Relaxed structures: Ti4Zn

Biaxial strain was applied to Ti4Zn in the (100) plane. Positive strain is tensile. Indices refer to the conventional cell of the ordered crystal (I4/mmm). On the cubic axes of the simpler crystal in which Ti and Zn aren't told apart, (100) is of the type {110}. The atoms and the rest of the lattice relaxed, so that the only stress is the imposed one.

Ti4Zn (I4/mmm), relaxed in r2SCAN+D3(BJ)-ATM (our DFT code):
{"group": "I4/mmm", "cell": {"a": 2.88, "c": 19.706}, "sites": [["Ti", "4e", 0, 0, 0.197], ["Ti", "4e", 0, 0, 0.405], ["Zn", "2a", 0, 0, 0]]}

Ti4Zn (I4/mmm), relaxed in HSEsol (our DFT code) (doubtful: it relaxed to a cell whose proportions differ from the given one's by over 8%):
{"group": "I4/mmm", "cell": {"a": 2.951, "c": 18.598}, "sites": [["Ti", "4e", 0, 0, 0.1942], ["Ti", "4e", 0, 0, 0.4051], ["Zn", "2a", 0, 0, 0]]}

Ti4Zn (I4/mmm), relaxed in AM05 (SIESTA):
{"group": "I4/mmm", "cell": {"a": 2.821, "c": 20.051}, "sites": [["Ti", "4e", 0, 0, 0.1983], ["Ti", "4e", 0, 0, 0.404], ["Zn", "2a", 0, 0, 0]]}

Ti4Zn (I4/mmm), -2.4% biaxial strain in the (100) plane, relaxed in r2SCAN (our DFT code):
{"group": "Immm", "cell": {"a": 2.815, "b": 2.949, "c": 19.434}, "sites": [["Ti", "4i", 0, 0, 0.1971], ["Ti", "4i", 0, 0, 0.4053], ["Zn", "2a", 0, 0, 0]]}

Ti4Zn (I4/mmm), -2.4% biaxial strain in the (100) plane, relaxed in PBEsol (our DFT code):
{"group": "Immm", "cell": {"a": 2.767, "b": 2.907, "c": 19.419}, "sites": [["Ti", "4i", 0, 0, 0.1983], ["Ti", "4i", 0, 0, 0.4041], ["Zn", "2a", 0, 0, 0]]}

Ti4Zn (I4/mmm), -2.4% biaxial strain in the (100) plane, relaxed in r2SCAN+D3(BJ)-ATM (our DFT code):
{"group": "Immm", "cell": {"a": 2.812, "b": 2.949, "c": 19.221}, "sites": [["Ti", "4i", 0, 0, 0.197], ["Ti", "4i", 0, 0, 0.4054], ["Zn", "2a", 0, 0, 0]]}

Ti4Zn (I4/mmm), -2.4% biaxial strain in the (100) plane, relaxed in HSE06 (our DFT code):
{"group": "Immm", "cell": {"a": 2.906, "b": 3.023, "c": 18.345}, "sites": [["Ti", "4i", 0, 0, 0.1942], ["Ti", "4i", 0, 0, 0.4052], ["Zn", "2a", 0, 0, 0]]}

Ti4Zn (I4/mmm), -2.4% biaxial strain in the (100) plane, relaxed in HSEsol (our DFT code):
{"group": "Immm", "cell": {"a": 2.88, "b": 2.998, "c": 18.157}, "sites": [["Ti", "4i", 0, 0, 0.1943], ["Ti", "4i", 0, 0, 0.4054], ["Zn", "2a", 0, 0, 0]]}

Ti4Zn (I4/mmm), -2.4% biaxial strain in the (100) plane, relaxed in AM05 (SIESTA):
{"group": "Immm", "cell": {"a": 2.753, "b": 2.887, "c": 19.57}, "sites": [["Ti", "4i", 0, 0, 0.1983], ["Ti", "4i", 0, 0, 0.4043], ["Zn", "2a", 0, 0, 0]]}

Ti4Zn (I4/mmm), -1.2% biaxial strain in the (100) plane, relaxed in r2SCAN (our DFT code):
{"group": "Immm", "cell": {"a": 2.849, "b": 2.914, "c": 19.672}, "sites": [["Ti", "4i", 0, 0, 0.1973], ["Ti", "4i", 0, 0, 0.405], ["Zn", "2a", 0, 0, 0]]}

Ti4Zn (I4/mmm), -1.2% biaxial strain in the (100) plane, relaxed in PBEsol (our DFT code):
{"group": "Immm", "cell": {"a": 2.802, "b": 2.87, "c": 19.658}, "sites": [["Ti", "4i", 0, 0, 0.1984], ["Ti", "4i", 0, 0, 0.4039], ["Zn", "2a", 0, 0, 0]]}

Ti4Zn (I4/mmm), -1.2% biaxial strain in the (100) plane, relaxed in r2SCAN+D3(BJ)-ATM (our DFT code):
{"group": "Immm", "cell": {"a": 2.846, "b": 2.913, "c": 19.458}, "sites": [["Ti", "4i", 0, 0, 0.1969], ["Ti", "4i", 0, 0, 0.4052], ["Zn", "2a", 0, 0, 0]]}

Ti4Zn (I4/mmm), -1.2% biaxial strain in the (100) plane, relaxed in HSE06 (our DFT code):
{"group": "Immm", "cell": {"a": 2.942, "b": 2.999, "c": 18.571}, "sites": [["Ti", "4i", 0, 0, 0.1942], ["Ti", "4i", 0, 0, 0.405], ["Zn", "2a", 0, 0, 0]]}

Ti4Zn (I4/mmm), -1.2% biaxial strain in the (100) plane, relaxed in HSEsol (our DFT code):
{"group": "Immm", "cell": {"a": 2.916, "b": 2.973, "c": 18.38}, "sites": [["Ti", "4i", 0, 0, 0.1942], ["Ti", "4i", 0, 0, 0.4053], ["Zn", "2a", 0, 0, 0]]}

Ti4Zn (I4/mmm), -1.2% biaxial strain in the (100) plane, relaxed in AM05 (SIESTA):
{"group": "Immm", "cell": {"a": 2.787, "b": 2.853, "c": 19.81}, "sites": [["Ti", "4i", 0, 0, 0.1983], ["Ti", "4i", 0, 0, 0.4041], ["Zn", "2a", 0, 0, 0]]}

Ti4Zn (I4/mmm), +1.2% biaxial strain in the (100) plane, relaxed in r2SCAN (our DFT code):
{"group": "Immm", "cell": {"a": 2.856, "b": 2.918, "c": 20.15}, "sites": [["Ti", "4i", 0, 0, 0.1974], ["Ti", "4i", 0, 0, 0.4047], ["Zn", "2a", 0, 0, 0]]}

Ti4Zn (I4/mmm), +1.2% biaxial strain in the (100) plane, relaxed in PBEsol (our DFT code):
{"group": "Immm", "cell": {"a": 2.8, "b": 2.87, "c": 20.135}, "sites": [["Ti", "4i", 0, 0, 0.1985], ["Ti", "4i", 0, 0, 0.4036], ["Zn", "2a", 0, 0, 0]]}

Ti4Zn (I4/mmm), +1.2% biaxial strain in the (100) plane, relaxed in r2SCAN+D3(BJ)-ATM (our DFT code):
{"group": "Immm", "cell": {"a": 2.85, "b": 2.915, "c": 19.93}, "sites": [["Ti", "4i", 0, 0, 0.197], ["Ti", "4i", 0, 0, 0.4049], ["Zn", "2a", 0, 0, 0]]}

Ti4Zn (I4/mmm), +1.2% biaxial strain in the (100) plane, relaxed in HSE06 (our DFT code):
{"group": "Immm", "cell": {"a": 2.957, "b": 3.013, "c": 19.022}, "sites": [["Ti", "4i", 0, 0, 0.1939], ["Ti", "4i", 0, 0, 0.4046], ["Zn", "2a", 0, 0, 0]]}

Ti4Zn (I4/mmm), +1.2% biaxial strain in the (100) plane, relaxed in HSEsol (our DFT code):
{"group": "Immm", "cell": {"a": 2.93, "b": 2.987, "c": 18.826}, "sites": [["Ti", "4i", 0, 0, 0.194], ["Ti", "4i", 0, 0, 0.4049], ["Zn", "2a", 0, 0, 0]]}

Ti4Zn (I4/mmm), +1.2% biaxial strain in the (100) plane, relaxed in AM05 (SIESTA):
{"group": "Immm", "cell": {"a": 2.787, "b": 2.855, "c": 20.291}, "sites": [["Ti", "4i", 0, 0, 0.1983], ["Ti", "4i", 0, 0, 0.4039], ["Zn", "2a", 0, 0, 0]]}

Ti4Zn (I4/mmm), +2.4% biaxial strain in the (100) plane, relaxed in r2SCAN (our DFT code):
{"group": "Immm", "cell": {"a": 2.829, "b": 2.953, "c": 20.389}, "sites": [["Ti", "4i", 0, 0, 0.1975], ["Ti", "4i", 0, 0, 0.4045], ["Zn", "2a", 0, 0, 0]]}

Ti4Zn (I4/mmm), +2.4% biaxial strain in the (100) plane, relaxed in PBEsol (our DFT code):
{"group": "Immm", "cell": {"a": 2.769, "b": 2.904, "c": 20.374}, "sites": [["Ti", "4i", 0, 0, 0.1985], ["Ti", "4i", 0, 0, 0.4034], ["Zn", "2a", 0, 0, 0]]}

Ti4Zn (I4/mmm), +2.4% biaxial strain in the (100) plane, relaxed in r2SCAN+D3(BJ)-ATM (our DFT code):
{"group": "Immm", "cell": {"a": 2.819, "b": 2.95, "c": 20.167}, "sites": [["Ti", "4i", 0, 0, 0.1972], ["Ti", "4i", 0, 0, 0.4047], ["Zn", "2a", 0, 0, 0]]}

Ti4Zn (I4/mmm), +2.4% biaxial strain in the (100) plane, relaxed in HSE06 (our DFT code):
{"group": "Immm", "cell": {"a": 2.938, "b": 3.049, "c": 19.247}, "sites": [["Ti", "4i", 0, 0, 0.1936], ["Ti", "4i", 0, 0, 0.4045], ["Zn", "2a", 0, 0, 0]]}

Ti4Zn (I4/mmm), +2.4% biaxial strain in the (100) plane, relaxed in HSEsol (our DFT code):
{"group": "Immm", "cell": {"a": 2.911, "b": 3.022, "c": 19.05}, "sites": [["Ti", "4i", 0, 0, 0.1937], ["Ti", "4i", 0, 0, 0.4048], ["Zn", "2a", 0, 0, 0]]}

Ti4Zn (I4/mmm), +2.4% biaxial strain in the (100) plane, relaxed in AM05 (SIESTA):
{"group": "Immm", "cell": {"a": 2.757, "b": 2.889, "c": 20.532}, "sites": [["Ti", "4i", 0, 0, 0.1982], ["Ti", "4i", 0, 0, 0.4037], ["Zn", "2a", 0, 0, 0]]}

Ti4Zn (I4/mmm), +2.4% biaxial strain in the (100) plane, other dimensions held, relaxed in r2SCAN (our DFT code):
{"group": "Immm", "cell": {"a": 2.884, "b": 2.953, "c": 20.389}, "sites": [["Ti", "4i", 0, 0, 0.1972], ["Ti", "4i", 0, 0, 0.4045], ["Zn", "2a", 0, 0, 0]]}

Ti4Zn (I4/mmm), +2.4% biaxial strain in the (100) plane, other dimensions held, relaxed in PBEsol (our DFT code):
{"group": "Immm", "cell": {"a": 2.836, "b": 2.904, "c": 20.374}, "sites": [["Ti", "4i", 0, 0, 0.1983], ["Ti", "4i", 0, 0, 0.4033], ["Zn", "2a", 0, 0, 0]]}

Ti4Zn (I4/mmm), +2.4% biaxial strain in the (100) plane, other dimensions held, relaxed in r2SCAN+D3(BJ)-ATM (our DFT code):
{"group": "Immm", "cell": {"a": 2.881, "b": 2.95, "c": 20.167}, "sites": [["Ti", "4i", 0, 0, 0.1966], ["Ti", "4i", 0, 0, 0.4048], ["Zn", "2a", 0, 0, 0]]}

Ti4Zn (I4/mmm), +2.4% biaxial strain in the (100) plane, other dimensions held, relaxed in HSE06 (our DFT code):
{"group": "Immm", "cell": {"a": 2.978, "b": 3.049, "c": 19.247}, "sites": [["Ti", "4i", 0, 0, 0.1934], ["Ti", "4i", 0, 0, 0.4044], ["Zn", "2a", 0, 0, 0]]}

Ti4Zn (I4/mmm), +2.4% biaxial strain in the (100) plane, other dimensions held, relaxed in HSEsol (our DFT code):
{"group": "Immm", "cell": {"a": 2.951, "b": 3.022, "c": 19.05}, "sites": [["Ti", "4i", 0, 0, 0.1934], ["Ti", "4i", 0, 0, 0.4048], ["Zn", "2a", 0, 0, 0]]}

Ti4Zn (I4/mmm), +2.4% biaxial strain in the (100) plane, other dimensions held, relaxed in AM05 (SIESTA):
{"group": "Immm", "cell": {"a": 2.821, "b": 2.889, "c": 20.532}, "sites": [["Ti", "4i", 0, 0, 0.1981], ["Ti", "4i", 0, 0, 0.4036], ["Zn", "2a", 0, 0, 0]]}
